Computed properties of Mg3Cd3La8Ge2 (I4/mmm)

Mg3Cd3La8Ge2 was built from Mg3La4Ge (P4/mmm) by replacing 50% of the Mg by Cd in an ordered pattern.

How was it computed?
VASP relaxed the cell in r2SCAN, with PBE PAW potentials (Mg, Ge_d, Cd, La), a 500 eV cutoff, Gaussian smearing of 0.1 eV. That geometry also served for the hybrid HSE06 (VASP). A copy was also relaxed with PBEsol (VASP).

Computing times, on virtual CPUs of a shared Intel Xeon server
Method | k-points | One run
r2SCAN (VASP) | 6×6×6 | 11 min on 16 CPUs
PBEsol (VASP) | 6×6×6 | 3.8 min on 16 CPUs
HSE06 (VASP) | 6×6×6 | 3.2 h on 16 CPUs
One run is the wall time to compute the 16-atom cell from scratch, at fixed geometry with those k-points, plus any analysis of its bands, orbitals and charges, which differs between methods. HSE06 (VASP) takes its exact exchange from every second k-point along each axis.

HSE06 tends to make a metal's bands too wide and its moments too large, so a GGA is often nearer to measurement. The density of states is a broadened average over interpolated bands, and can be 20% or more from the value at the Fermi level itself.

What does the calculation predict?
Property | Method and value
Formation energy (eV/atom) | r2SCAN gives −0.406, PBEsol gives −0.347
Volume per atom (Å³) | r2SCAN gives 29.69, PBEsol gives 28.20
Density of states within 0.4 eV of E_F (states/eV per atom) | r2SCAN gives 0.89, HSE06 gives 0.73, PBEsol gives 0.96

It has no band gap in r2SCAN, and the states at the Fermi level are mainly La d. It has none in HSE06 either.

What is known of its stability?
At 0 K, the machine-learned potential PET-OMAD-S finds a vibration that is very soft or unstable. Its r2SCAN energy of mixing from Mg3La4Ge and Cd3La4Ge in the P4/mmm structure is +5 meV/atom.

Where are the atoms?
The crystal is tetragonal (I4/mmm). Its primitive cell in POSCAR format:
Mg3Cd3La8Ge2
1.0
0 5.6131 0
0 0 -5.6131
-15.0764 -2.8066 -2.8066
Cd Mg Ge La
3 3 2 8
Direct
0 0.5 0
0.6266 0.8734 0.2532
0.3734 0.1266 0.7468
0.5 0 0
0.1309 0.3691 0.2619
0.8691 0.6309 0.7382
0.2466 0.2534 0.4933
0.7534 0.7466 0.5067
0.0651 0.9349 0.1303
0.5651 0.4349 0.1303
0.4349 0.5651 0.8697
0.9349 0.0651 0.8697
0.1989 0.8011 0.3977
0.6989 0.3011 0.3977
0.3011 0.6989 0.6023
0.8011 0.1989 0.6023